Relaxed structures: SrCu2O2

In SrCu2O2, one Cu atom in 12 was replaced by Zn or Ag. All runs used one cell of 30 atoms, in which the atoms and the lattice relaxed.

SrCu2O2 (I41/amd), relaxed in r2SCAN:
{"group": "I4_1/amd", "origin": 2, "cell": {"a": 5.459, "c": 9.795}, "sites": [["Cu", "8c", 0, 0, 0], ["O", "8e", 0, 0.25, 0.1249], ["Sr", "4b", 0, 0.25, 0.375]]}

Zn substituting for Cu in SrCu2O2 (I41/amd), 1 in 12, relaxed in r2SCAN:
30
Lattice="2.7205 2.793 -4.925 2.7152 2.7159 4.8781 10.8736 -5.5105 0.0377" pbc="T T T"
O 5.431 0.067 -2.485
O 10.905 0.129 -2.507
O 2.72 2.772 -2.519
Sr 5.422 2.787 -2.491
Sr 10.904 -2.666 -2.411
Cu 4.069 0.027 -1.256
Cu 6.807 0.04 -1.273
Cu 9.505 0.07 -1.334
Cu 12.233 0.043 -1.204
O 8.186 -0.016 -0.06
Sr 8.172 2.778 -0.061
Sr 8.148 -2.666 -0.046
O 2.723 -0.025 -0.01
Sr 2.724 2.734 -0.021
O 5.443 2.725 -0.05
O 10.851 -2.694 0.062
O 13.538 -0.228 0.091
Cu 10.854 -4.256 1.091
Cu 10.909 1.385 1.09
Cu 5.44 -1.373 1.208
Cu 5.43 1.365 1.181
Cu 5.43 4.092 1.173
Zn 10.892 -1.844 1.852
O 10.892 0.04 2.326
O 5.421 0.01 2.416
Sr 8.152 0.064 2.388
O 13.552 -2.736 2.501
Cu 4.044 2.745 3.677
Cu 12.208 -2.789 3.793
O 8.168 0.001 4.83

Zn substituting for Cu in SrCu2O2 (I41/amd), 1 in 12, relaxed in PBEsol:
30
Lattice="2.6992 2.7722 -4.8982 2.6933 2.698 4.8524 10.7804 -5.4652 0.0356" pbc="T T T"
O 5.384 0.071 -2.482
O 10.825 0.14 -2.506
O 2.699 2.751 -2.497
Sr 5.376 2.769 -2.48
Sr 10.816 -2.639 -2.397
Cu 9.411 0.078 -1.356
Cu 4.029 0.03 -1.255
Cu 6.746 0.046 -1.263
Cu 12.118 0.055 -1.182
O 8.123 -0.009 -0.054
O 5.399 2.705 -0.061
Sr 8.107 2.76 -0.061
Sr 8.082 -2.638 -0.046
O 2.696 -0.027 -0.005
Sr 2.703 2.714 -0.022
O 10.766 -2.673 0.052
O 13.419 -0.219 0.101
Cu 10.763 -4.244 1.059
Cu 10.827 1.385 1.095
Cu 5.396 -1.365 1.21
Cu 5.384 1.353 1.17
Cu 5.384 4.053 1.177
Zn 10.806 -1.837 1.842
O 10.808 0.043 2.329
O 5.374 0.014 2.413
Sr 8.089 0.07 2.375
O 13.422 -2.702 2.475
Cu 4.007 2.73 3.65
Cu 12.116 -2.761 3.797
O 8.098 0.006 4.797

Zn substituting for Cu in SrCu2O2 (I41/amd), 1 in 12, relaxed in HSE06:
30
Lattice="2.7409 2.8082 -4.9148 2.7382 2.7539 4.8826 10.9592 -5.5627 0.0274" pbc="T T T"
O 5.477 0.056 -2.476
O 10.986 0.129 -2.498
O 2.744 2.777 -2.501
Sr 5.466 2.792 -2.482
Sr 10.995 -2.72 -2.427
Cu 6.864 0.03 -1.263
Cu 9.592 0.055 -1.307
Cu 4.103 0.02 -1.248
Cu 12.343 0.021 -1.221
O 5.49 -2.729 -0.047
Sr 8.208 -2.679 -0.041
O 10.928 -2.741 0.05
O 2.736 -0.034 -0.014
O 8.25 -0.027 -0.045
Sr 2.754 2.762 -0.014
O 5.492 2.756 -0.038
Sr 8.225 2.811 -0.047
O 13.655 -0.257 0.078
Cu 10.942 -4.264 1.146
Cu 10.994 1.434 1.126
Cu 5.477 -1.367 1.197
Cu 5.472 1.386 1.192
Cu 5.477 4.132 1.187
Zn 10.968 -1.781 1.77
O 10.996 0.065 2.348
O 5.464 0.013 2.418
Sr 8.197 0.064 2.401
O 13.659 -2.754 2.485
Cu 12.289 -2.828 3.747
Cu 4.087 2.771 3.657

Ag substituting for Cu in SrCu2O2 (I41/amd), 1 in 12, relaxed in r2SCAN:
30
Lattice="2.716 2.726 -4.914 2.7177 2.7861 4.9484 10.8666 -5.5113 -0.0318" pbc="T T T"
Sr 10.866 -2.767 -2.511
O 5.447 0.004 -2.451
O 2.715 2.677 -2.458
Sr 5.439 2.722 -2.454
O 10.869 0.014 -2.45
Cu 4.075 -0.007 -1.232
Cu 6.798 0.013 -1.198
Cu 9.518 0.011 -1.207
Cu 12.225 -0.007 -1.231
O 10.878 -2.961 -0.13
Sr 8.151 -2.759 0.015
O 5.435 -2.692 -0.007
O 2.702 -0.019 -0.013
O 8.167 0.032 0.032
O 13.581 -0.028 -0.012
Sr 2.717 2.711 -0.005
O 5.424 2.748 0.015
Sr 8.145 2.775 0.024
Cu 10.872 -4.274 1.125
Ag 10.867 -1.37 1.226
Cu 5.444 -1.31 1.205
Cu 5.434 1.386 1.242
Cu 10.862 1.534 1.327
Cu 5.424 4.082 1.279
O 5.444 0.023 2.47
Sr 8.15 0.061 2.489
O 2.7 2.74 2.452
O 10.856 0.221 2.583
Cu 12.216 -2.751 3.659
Cu 4.069 2.758 3.682

Ag substituting for Cu in SrCu2O2 (I41/amd), 1 in 12, relaxed in PBEsol:
30
Lattice="2.6988 2.7088 -4.8835 2.6997 2.7591 4.9121 10.7953 -5.4662 -0.0272" pbc="T T T"
Sr 10.795 -2.739 -2.492
O 5.41 0.004 -2.446
O 10.794 0.012 -2.442
O 2.698 2.664 -2.431
Sr 5.405 2.705 -2.439
Cu 4.048 -0.006 -1.224
Cu 6.749 0.011 -1.191
Cu 9.452 0.009 -1.199
Cu 12.145 -0.005 -1.223
O 10.806 -2.928 -0.13
O 5.399 -2.676 -0.017
Sr 8.097 -2.739 0.016
O 2.687 -0.016 -0.002
O 8.108 0.032 0.038
O 13.496 -0.022 -0.005
Sr 2.702 2.694 -0.005
O 5.39 2.728 0.003
Sr 8.091 2.752 0.02
Cu 10.803 -4.236 1.124
Ag 10.796 -1.359 1.218
Cu 5.406 -1.299 1.19
Cu 5.398 1.374 1.232
Cu 10.789 1.517 1.313
Cu 5.39 4.046 1.274
O 2.688 2.715 2.425
O 5.406 0.02 2.46
Sr 8.094 0.053 2.469
O 10.786 0.209 2.566
Cu 12.14 -2.728 3.636
Cu 4.047 2.736 3.655

Ag substituting for Cu in SrCu2O2 (I41/amd), 1 in 12, relaxed in HSE06:
30
Lattice="2.7379 2.7508 -4.9079 2.7381 2.8062 4.9386 10.9522 -5.5572 -0.0304" pbc="T T T"
Sr 10.955 -2.793 -2.504
O 2.733 2.704 -2.458
Sr 5.48 2.745 -2.452
O 5.487 0.005 -2.449
O 10.956 0.008 -2.449
Cu 4.107 -0.007 -1.231
Cu 6.856 0.019 -1.205
Cu 9.592 0.017 -1.209
Cu 12.321 -0.007 -1.231
O 10.966 -2.969 -0.122
Sr 8.212 -2.778 0.012
O 5.481 -2.718 -0.003
O 2.727 -0.019 -0.012
O 8.23 0.046 0.028
O 13.687 -0.022 -0.013
Sr 2.74 2.726 -0.006
O 5.465 2.768 0.012
Sr 8.21 2.798 0.021
Cu 10.957 -4.288 1.141
Ag 10.952 -1.382 1.223
Cu 5.487 -1.335 1.218
Cu 5.476 1.396 1.239
Cu 10.947 1.523 1.306
Cu 5.465 4.127 1.259
O 2.722 2.747 2.449
O 5.487 0.024 2.465
Sr 8.213 0.066 2.483
O 10.938 0.205 2.569
Cu 12.312 -2.782 3.656
Cu 4.097 2.773 3.682
